Crystal record: MoInO4 (P-3m1)

The starting structure is a calculated one from the Open Quantum Materials Database.

Method
VASP relaxed the cell in HSE06, with PBE PAW potentials (O, Mo_sv, In_d), a 520 eV cutoff, Gaussian smearing of 0.02 eV, 25% exact exchange screened at 0.2 1/Å, and energies, forces and stresses corrected to twice the k-points along each axis by r2SCAN's change. A copy was also relaxed with r2SCAN (VASP) and the machine-learned potential PET-OMat-S.

Computing times, on virtual CPUs of a shared AMD EPYC server
Method | k-points | One run
HSE06 (VASP) | 3×3×2 | not given
r2SCAN (VASP) | 6×6×4 | not given
SCAN (GPAW) | 6×6×4 | 17 min on 4 CPUs
mBEEF (VASP) | 6×6×4 | not given
DD-r2SCANH (VASP) | 3×3×2 | not given
PET-OMat-S | n/a | under 1 s on 1 CPU
One run is the wall time to compute the 12-atom cell from scratch, at fixed geometry with those k-points, plus any analysis of its bands, orbitals and charges, which differs between methods. One run of DD-r2SCANH (VASP) leaves out the run for its permittivity. Semilocal runs correct the energies, forces and stresses of HSE06 (VASP) for a coarse k-mesh, and a single run's time leaves them out.

A machine-learned potential finds that this structure, once disturbed, distorts and gains at least 8 meV per atom. The HSE06 k-mesh is coarse, which can put its gap about 0.05 eV off.

Properties
Property | HSE06 | r2SCAN | PET-OMat-S
Band gap (eV) | 4.66 | 3.31 | n/a
Formation energy (eV/atom) | −1.801 | −1.944 | n/a
Volume per atom (Å³) | 18.71 | 18.13 | 18.95
Bulk modulus (GPa) | n/a | n/a | 32

In HSE06 the gap is indirect; the valence edge is mainly In s and O p. The hybrid DD-r2SCANH in the program VASP disagrees on the band gap, giving 5.87 eV.

Stability
At 0 K, PET-OMat-S finds it unstable, with imaginary vibration in a supercell of 48 atoms (down to 45i cm⁻¹).

Structure
data_MoInO4
_symmetry_space_group_name_H-M 'P-3m1'
_symmetry_Int_Tables_number 164
_cell_length_a 5.863
_cell_length_b 5.863
_cell_length_c 7.539
_cell_angle_alpha 90
_cell_angle_beta 90
_cell_angle_gamma 120
loop_
_atom_site_label
_atom_site_fract_x
_atom_site_fract_y
_atom_site_fract_z
O1 0.3333 0.6667 0.0292
O2 0.1675 0.3351 0.3285
Mo1 0.3333 0.6667 0.2556
In1 0 0 0
In2 0 0 0.5